Relaxed structures: TaW3S6Te2

One point defect at a time was put into TaW3S6Te2: Te-on-S antisite (site 3 of 6); Te vacancy (next to 3 W). The perfect cell has 36 atoms. Its lattice was held, and the atoms relaxed.

A neutral Te-on-S antisite (site 3 of 6) in TaW3S6Te2 (P3m1), 36-atom cell, relaxed in PBE+D3(BJ):
{"group": "P31m", "cell": {"a": 5.596, "c": 25.288}, "sites": [["S", "1a", 0, 0, 0.6948], ["S", "2b", "1/3", "2/3", 0.194], ["S", "2b", "1/3", "2/3", 0.6948], ["S", "3c", 0, 0.6649, 0.3177], ["S", "3c", 0, 0.6666, 0.8054], ["S", "3c", 0, 0.6667, 0.9276], ["S", "3c", 0, 0.667, 0.44], ["Ta", "3c", 0, 0.6631, 0.1316], ["Te", "1a", 0, 0, 0.0453], ["Te", "1a", 0, 0, 0.2107], ["Te", "1a", 0, 0, 0.5575], ["Te", "2b", "1/3", "2/3", 0.0451], ["Te", "2b", "1/3", "2/3", 0.5574], ["W", "1a", 0, 0, 0.3788], ["W", "1a", 0, 0, 0.8665], ["W", "2b", "1/3", "2/3", 0.3791], ["W", "2b", "1/3", "2/3", 0.8666], ["W", "3c", 0, 0.6667, 0.6349]]}

A neutral Te vacancy (next to 3 W) in TaW3S6Te2 (P3m1), 36-atom cell, relaxed in PBE+D3(BJ):
{"group": "P31m", "cell": {"a": 5.596, "c": 25.288}, "sites": [["S", "1a", 0, 0, 0.1996], ["S", "1a", 0, 0, 0.6958], ["S", "2b", "1/3", "2/3", 0.1996], ["S", "2b", "1/3", "2/3", 0.6916], ["S", "3c", 0, 0.6665, 0.8083], ["S", "3c", 0, 0.6665, 0.3122], ["S", "3c", 0, 0.6667, 0.9308], ["S", "3c", 0, 0.6675, 0.4346], ["Ta", "3c", 0, 0.6667, 0.1381], ["Te", "1a", 0, 0, 0.0515], ["Te", "2b", "1/3", "2/3", 0.0515], ["Te", "2b", "1/3", "2/3", 0.556], ["W", "1a", 0, 0, 0.3733], ["W", "1a", 0, 0, 0.8696], ["W", "2b", "1/3", "2/3", 0.3735], ["W", "2b", "1/3", "2/3", 0.8696], ["W", "3c", 0, 0.6839, 0.6329]]}
